Relaxed structures: Sb2Se2Te

In Sb2Se2Te, one Sb atom in 14 was replaced by Si or Pb. All runs used one cell of 35 atoms, in which the atoms and the lattice relaxed.

Si substituting for Sb in Sb2Se2Te (R-3m), 1 in 14, spin-polarized, relaxed in PBE+D3(BJ) (VASP):
{"group": "R3", "cell": {"a": 10.8, "c": 28.614}, "sites": [["Sb", "3a", 0, 0, 0.8819], ["Sb", "9b", 0.0454, 0.8067, 0.5459], ["Sb", "9b", 0.0578, 0.8132, 0.3567], ["Sb", "9b", 0.1342, 0.4276, 0.8834], ["Sb", "9b", 0.1389, 0.4263, 0.6901], ["Se", "3a", 0, 0, 0.0768], ["Se", "3a", 0, 0, 0.4925], ["Se", "9b", 0.042, 0.8311, 0.7396], ["Se", "9b", 0.0425, 0.8051, 0.1612], ["Se", "9b", 0.1416, 0.4267, 0.495], ["Se", "9b", 0.1442, 0.4267, 0.077], ["Si", "3a", 0, 0, 0.6944], ["Te", "3a", 0, 0, 0.2873], ["Te", "9b", 0.0493, 0.8098, 0.9525], ["Te", "9b", 0.1505, 0.4393, 0.2875]]}

Pb substituting for Sb in Sb2Se2Te (R-3m), 1 in 14, relaxed in PBE+D3(BJ) (VASP):
{"group": "R3", "cell": {"a": 10.865, "c": 28.751}, "sites": [["Pb", "3a", 0, 0, 0.9799], ["Sb", "3a", 0, 0, 0.1652], ["Sb", "9b", 0.0431, 0.8065, 0.6433], ["Sb", "9b", 0.0469, 0.8092, 0.8334], ["Sb", "9b", 0.1423, 0.4295, 0.167], ["Sb", "9b", 0.1458, 0.4288, 0.9759], ["Se", "3a", 0, 0, 0.3618], ["Se", "3a", 0, 0, 0.7805], ["Se", "9b", 0.0509, 0.7941, 0.0309], ["Se", "9b", 0.0536, 0.8147, 0.4474], ["Se", "9b", 0.1407, 0.4299, 0.3623], ["Se", "9b", 0.1438, 0.4294, 0.7797], ["Te", "3a", 0, 0, 0.57], ["Te", "9b", 0.046, 0.8093, 0.2378], ["Te", "9b", 0.1414, 0.4261, 0.5698]]}
